Relaxed structures: InTe

Hydrostatic pressure was applied to InTe. The atoms and the lattice relaxed at each pressure.

InTe (Fm-3m), at 1 GPa, relaxed in PBEsol (VASP):
{"group": "Fm-3m", "cell": {"a": 6.121}, "sites": [["In", "4a", 0, 0, 0], ["Te", "4b", 0, 0, 0.5]]}
